Relaxed structures: LiPN2

In LiPN2, every Li atom was replaced by Na or Cu. Each began in the structure of LiPN2, and the atoms and the lattice relaxed within its symmetry.

LiPN2 (I-42d), relaxed in PBEsol (Quantum ESPRESSO):
{"group": "I-42d", "cell": {"a": 4.533, "c": 7.259}, "sites": [["Li", "4b", 0, 0, 0.5], ["N", "8d", 0.1707, 0.25, 0.125], ["P", "4a", 0, 0, 0]]}

NaPN2 (I-42d), relaxed in PBEsol (Quantum ESPRESSO):
{"group": "I-42d", "cell": {"a": 4.974, "c": 7.02}, "sites": [["N", "8d", 0.1262, 0.25, 0.125], ["Na", "4b", 0, 0, 0.5], ["P", "4a", 0, 0, 0]]}

CuPN2 (I-42d), relaxed in PBEsol (Quantum ESPRESSO):
{"group": "I-42d", "cell": {"a": 4.417, "c": 7.769}, "sites": [["Cu", "4b", 0, 0, 0.5], ["N", "8d", 0.1723, 0.25, 0.125], ["P", "4a", 0, 0, 0]]}
